Relaxed structures: CoAg

In CoAg, every Co atom was replaced by Ni, Mo or Pt. Each began in the structure of CoAg, and the atoms and the lattice relaxed within its symmetry.

NiAg (P-6m2), spin-polarized, relaxed in PBEsol (VASP):
{"group": "P-6m2", "cell": {"a": 2.684, "c": 4.359}, "sites": [["Ag", "1c", "1/3", "2/3", 0], ["Ni", "1f", "2/3", "1/3", 0.5]]}

MoAg (P-6m2), held on the lattice of CoAg, relaxed in PBEsol (VASP):
{"group": "P-6m2", "cell": {"a": 2.669, "c": 4.47}, "sites": [["Ag", "1c", "1/3", "2/3", 0], ["Mo", "1f", "2/3", "1/3", 0.5]]}
